Zr2IrSi2 (Immm)

This crystal was modelled from Zr2PdSi2 (Immm) by replacing Pd by Ir.

How was it computed?
Structure relaxed by r2SCAN in the program VASP. Also run on that structure: RPA@r2SCAN (VASP). Relaxed separately: the machine-learned potential PET-OMat-S.

Computing times, on virtual CPUs of a shared Intel Xeon server
Method | k-points | One run
r2SCAN (VASP) | 11×11×11 | not given
r2SCAN (GPAW) | 11×11×11 | 8 min on 8 CPUs
TPSS (VASP) | 11×11×11 | not given
MS1 (VASP) | 11×11×11 | not given
RPA@r2SCAN (VASP) | n/a | not given
PET-OMat-S | n/a | under 1 s on 1 CPU
One run is the wall time to compute the 5-atom cell from scratch, at fixed geometry with those k-points, plus any analysis of its bands, orbitals and charges, which differs between methods. The RPA's time for a cell covers about twenty starts of its program, on the primitive cell and several k-meshes, which count as one run.

The RPA's numerical error is about 5 meV per atom in a crystal with a clear gap and 15 in one without, or at times three times that, so it doesn't resolve smaller differences. The density of states is a broadened average over interpolated bands, and can be 20% or more from the value at the Fermi level itself. A review of the runs doubts the density of states, as the average over energy may be far from the value at the Fermi level itself, and can even change the other way.

Where are the atoms?
The crystal is orthorhombic (Immm). Its primitive cell in extended XYZ format, in Å:
5
Lattice="-1.8961 2.6578 4.1512 1.8961 -2.6578 4.1512 1.8961 2.6578 -4.1512" pbc="T T T"
Si 0 1.459 0
Si 0 3.856 0
Zr 0 0 2.433
Zr 0 0 5.869
Ir 1.896 0 0

What is known of its stability?
At 0 K, PET-OMat-S finds no imaginary vibration in a supercell of 40 atoms.

What does the calculation predict?
Method | Formation energy (eV/atom) | Volume per atom (Å³) | Bulk modulus (GPa) | Density of states at E_F (states/eV per atom)
r2SCAN | −1.086 | 16.74 | n/a | 0.52
RPA@r2SCAN | −1.009 | n/a | n/a | n/a
PET-OMat-S | −1.033 | 16.88 | 173 | n/a

It has no band gap in r2SCAN, and the states at the Fermi level are mainly Zr d and Ir d.